Relaxed structures: CrTi2TaC4

A uniaxial stress strained CrTi2TaC4 along [001]. Positive strain is tensile. Indices refer to the conventional cell of the ordered crystal (Cmmm). On the tetragonal axes of the simpler crystal in which Cr and Ta aren't told apart, [001] is of the type <100>. The atoms and the rest of the lattice relaxed, so that the only stress is the imposed one.

CrTi2TaC4 (Cmmm), -2% uniaxial strain along [001], spin-polarized, relaxed in PBE (GPAW):
{"group": "Cmmm", "cell": {"a": 6.114, "b": 8.659, "c": 3.011}, "sites": [["C", "4g", 0.2404, 0, 0], ["C", "4j", 0, 0.2465, 0.5], ["Cr", "2d", 0, 0, 0.5], ["Ta", "2c", 0, 0.5, 0.5], ["Ti", "4e", 0.25, 0.25, 0]]}

CrTi2TaC4 (Cmmm), -1% uniaxial strain along [001], spin-polarized, relaxed in PBE (GPAW):
{"group": "Cmmm", "cell": {"a": 6.097, "b": 8.647, "c": 3.042}, "sites": [["C", "4g", 0.2407, 0, 0], ["C", "4j", 0, 0.2465, 0.5], ["Cr", "2d", 0, 0, 0.5], ["Ta", "2c", 0, 0.5, 0.5], ["Ti", "4e", 0.25, 0.25, 0]]}

CrTi2TaC4 (Cmmm), +1% uniaxial strain along [001], spin-polarized, relaxed in PBE (GPAW):
{"group": "Cmmm", "cell": {"a": 6.065, "b": 8.621, "c": 3.104}, "sites": [["C", "4g", 0.2415, 0, 0], ["C", "4j", 0, 0.2463, 0.5], ["Cr", "2d", 0, 0, 0.5], ["Ta", "2c", 0, 0.5, 0.5], ["Ti", "4e", 0.25, 0.25, 0]]}

CrTi2TaC4 (Cmmm), +2% uniaxial strain along [001], spin-polarized, relaxed in PBE (GPAW):
{"group": "Cmmm", "cell": {"a": 6.05, "b": 8.607, "c": 3.134}, "sites": [["C", "4g", 0.2419, 0, 0], ["C", "4j", 0, 0.2461, 0.5], ["Cr", "2d", 0, 0, 0.5], ["Ta", "2c", 0, 0.5, 0.5], ["Ti", "4e", 0.25, 0.25, 0]]}

CrTi2TaC4 (Cmmm), +2% uniaxial strain along [001], other dimensions held, spin-polarized, relaxed in PBE (GPAW):
{"group": "Cmmm", "cell": {"a": 6.08, "b": 8.634, "c": 3.134}, "sites": [["C", "4g", 0.2422, 0, 0], ["C", "4j", 0, 0.2463, 0.5], ["Cr", "2d", 0, 0, 0.5], ["Ta", "2c", 0, 0.5, 0.5], ["Ti", "4e", 0.25, 0.25, 0]]}
